Monoclinic Y4Zr2CN5 from first principles

Y4Zr2CN5 was built from Y2ZrN3 (P-3m1) by replacing 16.7% of the N by C in an ordered pattern.

How was it computed?
r2SCAN: meta-GGA DFT, gave the structure
PBEsol: plane-wave DFT, relaxed for itself
PET-OMat-S: machine-learned potential, relaxed for itself

Computing times, on virtual CPUs of a shared AMD EPYC server
Method | k-points | One run
r2SCAN | 9×9×9 | 2.5 min on 2 CPUs
PBEsol | 9×9×9 | 2.7 min on 1 CPU
r2SCAN (second run) | 9×9×9 | 1.7 min on 2 CPUs
HSE06 | 9×9×9 | 92 s on 16 CPUs
PET-OMat-S | n/a | 4 s on 1 CPU
One run is the wall time to compute the 12-atom cell from scratch, at fixed geometry with those k-points, plus any analysis of its bands, orbitals and charges, which differs between methods.

The formation energy's elemental references include diamond-cubic C. The density of states is a broadened average over interpolated bands, and can be 20% or more from the value at the Fermi level itself.

Where are the atoms?
The crystal is monoclinic (C2/m). Its primitive cell in extended XYZ format, in Å:
12
Lattice="-1.6952 2.9361 0 -5.0802 -2.9331 -0.0009 -3.3866 0.0022 8.402" pbc="T T T"
C -6.775 0.003 4.2
N -3.387 0.002 4.201
N -5.065 -0.967 7.173
N -8.482 -0.982 7.192
N -5.068 0.989 1.209
N -1.71 0.97 1.228
Y -5.076 -0.973 2.79
Y -3.392 1.957 2.806
Y -5.078 0.983 5.595
Y -6.779 -1.956 5.611
Zr -3.392 -0.001 8.401
Zr -3.382 0.005 0.001

What is known of its stability?
At 0 K, r2SCAN finds no imaginary vibration at the zone centre. Its r2SCAN energy of mixing from Y2ZrN3 and Y2ZrC3 in the P-3m1 structure is −3 meV/atom.

What does the calculation predict?
Formation energy (eV/atom): r2SCAN gives −1.732, PBEsol gives −1.628, PET-OMat-S gives −1.562
Volume per atom (Å³): r2SCAN gives 13.93, PBEsol gives 13.58, PET-OMat-S gives 13.98
Bulk modulus (GPa): PBEsol gives 191, PET-OMat-S gives 170
Density of states within 0.4 eV of E_F (states/eV per atom): r2SCAN gives 0.15, PBEsol gives 0.17

It has no band gap in r2SCAN, and the states at the Fermi level are mainly Y d and Zr d. It has none in HSE06 either.